Relaxed structures: Ca2AsI

One point defect at a time was put into Ca2AsI: Ca vacancy; I interstitial; F interstitial. The perfect cell has 28 atoms. Its lattice was held, and the atoms relaxed.

Ca2AsI (R-3m), relaxed in r2SCAN:
{"group": "R-3m", "cell": {"a": 4.383, "c": 22.367}, "sites": [["As", "3a", 0, 0, 0], ["Ca", "6c", 0, 0, 0.2688], ["I", "3b", 0, 0, 0.5]]}

A neutral Ca vacancy in Ca2AsI (R-3m), 28-atom cell, spin-polarized, relaxed in r2SCAN:
{"group": "R3", "cell": {"a": 11.597, "c": 22.367}, "sites": [["As", "3a", 0, 0, 0.0007], ["As", "9b", 0.0459, 0.238, 0.6655], ["As", "9b", 0.1455, 0.7184, 0.0004], ["Ca", "3a", 0, 0, 0.2693], ["Ca", "9b", 0.05, 0.2354, 0.9323], ["Ca", "9b", 0.0522, 0.2399, 0.3995], ["Ca", "9b", 0.1395, 0.712, 0.2676], ["Ca", "9b", 0.1408, 0.7147, 0.7327], ["I", "3a", 0, 0, 0.5001], ["I", "9b", 0.0463, 0.237, 0.1667], ["I", "9b", 0.1384, 0.7152, 0.5013]]}

A neutral Ca vacancy in Ca2AsI (R-3m), 28-atom cell, spin-polarized, relaxed in PBEsol:
{"group": "R3", "cell": {"a": 11.453, "c": 22.029}, "sites": [["As", "3a", 0, 0, 0.9995], ["As", "9b", 0.0525, 0.8126, 0.6663], ["As", "9b", 0.1416, 0.4299, 0.0005], ["Ca", "3a", 0, 0, 0.7317], ["Ca", "9b", 0.0448, 0.8059, 0.3998], ["Ca", "9b", 0.0488, 0.808, 0.9332], ["Ca", "9b", 0.1459, 0.4265, 0.2662], ["Ca", "9b", 0.146, 0.4312, 0.7352], ["I", "3a", 0, 0, 0.4998], ["I", "9b", 0.0477, 0.8053, 0.1657], ["I", "9b", 0.1432, 0.4295, 0.5]]}

A neutral I interstitial in Ca2AsI (R-3m), 28-atom cell, spin-polarized, relaxed in r2SCAN:
{"group": "R3", "cell": {"a": 11.597, "c": 22.367}, "sites": [["As", "3a", 0, 0, 0.0129], ["As", "9b", 0.0487, 0.2367, 0.6702], ["As", "9b", 0.1439, 0.711, 0.9964], ["Ca", "3a", 0, 0, 0.2637], ["Ca", "3a", 0, 0, 0.7333], ["Ca", "9b", 0.0433, 0.2307, 0.3978], ["Ca", "9b", 0.0477, 0.2527, 0.9387], ["Ca", "9b", 0.1306, 0.7103, 0.7318], ["Ca", "9b", 0.1502, 0.7184, 0.27], ["I", "3a", 0, 0, 0.5018], ["I", "3a", 0, 0, 0.8753], ["I", "9b", 0.0294, 0.2324, 0.1653], ["I", "9b", 0.0926, 0.7325, 0.4934]]}

A neutral I interstitial in Ca2AsI (R-3m), 28-atom cell, spin-polarized, relaxed in PBEsol:
{"group": "R3", "cell": {"a": 11.453, "c": 22.029}, "sites": [["As", "3a", 0, 0, 0.989], ["As", "9b", 0.0436, 0.8102, 0.6701], ["As", "9b", 0.1454, 0.4294, 0.996], ["Ca", "3a", 0, 0, 0.266], ["Ca", "3a", 0, 0, 0.737], ["Ca", "9b", 0.0425, 0.7981, 0.9343], ["Ca", "9b", 0.0522, 0.8177, 0.3969], ["Ca", "9b", 0.1277, 0.4131, 0.729], ["Ca", "9b", 0.1453, 0.4364, 0.2682], ["I", "3a", 0, 0, 0.1246], ["I", "3a", 0, 0, 0.4981], ["I", "9b", 0.0278, 0.6007, 0.8394], ["I", "9b", 0.1327, 0.4345, 0.5019]]}

A neutral F interstitial in Ca2AsI (R-3m), 28-atom cell, relaxed in r2SCAN:
{"group": "R3", "cell": {"a": 11.597, "c": 22.367}, "sites": [["As", "3a", 0, 0, 0.0242], ["As", "9b", 0.0539, 0.2414, 0.6657], ["As", "9b", 0.1416, 0.7157, 0.9952], ["Ca", "3a", 0, 0, 0.2624], ["Ca", "3a", 0, 0, 0.7335], ["Ca", "9b", 0.0394, 0.2049, 0.9344], ["Ca", "9b", 0.0444, 0.2369, 0.3943], ["Ca", "9b", 0.134, 0.7115, 0.737], ["Ca", "9b", 0.1488, 0.7192, 0.2657], ["F", "3a", 0, 0, 0.8929], ["I", "3a", 0, 0, 0.4967], ["I", "9b", 0.0412, 0.2442, 0.1687], ["I", "9b", 0.1303, 0.7263, 0.495]]}

A neutral F interstitial in Ca2AsI (R-3m), 28-atom cell, relaxed in PBEsol:
{"group": "R3", "cell": {"a": 11.453, "c": 22.029}, "sites": [["As", "3a", 0, 0, 0.9765], ["As", "9b", 0.0491, 0.8083, 0.6719], ["As", "9b", 0.1462, 0.4252, 0.0003], ["Ca", "3a", 0, 0, 0.2643], ["Ca", "3a", 0, 0, 0.7386], ["Ca", "9b", 0.0438, 0.8003, 0.929], ["Ca", "9b", 0.0531, 0.8168, 0.4012], ["Ca", "9b", 0.1412, 0.4304, 0.2718], ["Ca", "9b", 0.1667, 0.4608, 0.7332], ["F", "3a", 0, 0, 0.1095], ["I", "3a", 0, 0, 0.5034], ["I", "9b", 0.0614, 0.7954, 0.1711], ["I", "9b", 0.1291, 0.4223, 0.4981]]}
